Relaxed structures: CsYTi2O6

In CsYTi2O6, every Ti atom was replaced by V, Zr, Sn or Hf. Each began in the structure of CsYTi2O6, and the atoms and the lattice relaxed within its symmetry.

CsYZr2O6 (P4/mmm), held on the lattice of CsYTi2O6, relaxed in PBE (VASP):
{"group": "P4/mmm", "cell": {"a": 3.997, "c": 7.812}, "sites": [["Cs", "1c", 0.5, 0.5, 0], ["O", "1a", 0, 0, 0], ["O", "1b", 0, 0, 0.5], ["O", "4i", 0, 0.5, 0.2991], ["Y", "1d", 0.5, 0.5, 0.5], ["Zr", "2g", 0, 0, 0.2524]]}
